Relaxed structures: PdGa2Al2Ge

One point defect at a time was put into PdGa2Al2Ge: Ga-on-Al antisite (10-fold site); Ge-on-Pd antisite. The perfect cell has 24 atoms. Its lattice was held, and the atoms relaxed.

A neutral Ga-on-Al antisite (10-fold site) in PdGa2Al2Ge (R3m), 24-atom cell, relaxed in PBEsol (GPAW):
{"group": "R3m", "cell": {"a": 8.578, "c": 20.583}, "sites": [["Al", "3a", 0, 0, 0.3802], ["Al", "9b", 0.1668, 0.3337, 0.4661], ["Al", "9b", 0.1672, 0.3343, 0.7138], ["Ga", "3a", 0, 0, 0.1331], ["Ga", "3a", 0, 0, 0.6203], ["Ga", "3a", 0, 0, 0.8656], ["Ga", "9b", 0.1669, 0.3338, 0.199], ["Ga", "9b", 0.1673, 0.3347, 0.954], ["Ge", "3a", 0, 0, 0.0002], ["Ge", "9b", 0.167, 0.3339, 0.3351], ["Pd", "3a", 0, 0, 0.4988], ["Pd", "9b", 0.0017, 0.5008, 0.4993]]}

A neutral Ge-on-Pd antisite in PdGa2Al2Ge (R3m), 24-atom cell, relaxed in PBEsol (GPAW):
{"group": "R3m", "cell": {"a": 8.578, "c": 20.583}, "sites": [["Al", "3a", 0, 0, 0.6287], ["Al", "3a", 0, 0, 0.8757], ["Al", "9b", 0.1677, 0.3354, 0.2126], ["Al", "9b", 0.1736, 0.3471, 0.964], ["Ga", "3a", 0, 0, 0.1285], ["Ga", "3a", 0, 0, 0.3683], ["Ga", "9b", 0.0028, 0.5014, 0.1204], ["Ga", "9b", 0.0145, 0.5073, 0.3689], ["Ge", "3a", 0, 0, 0.0013], ["Ge", "3a", 0, 0, 0.5003], ["Ge", "9b", 0.0016, 0.5008, 0.5015], ["Pd", "9b", 0.1667, 0.3334, 0.3317]]}
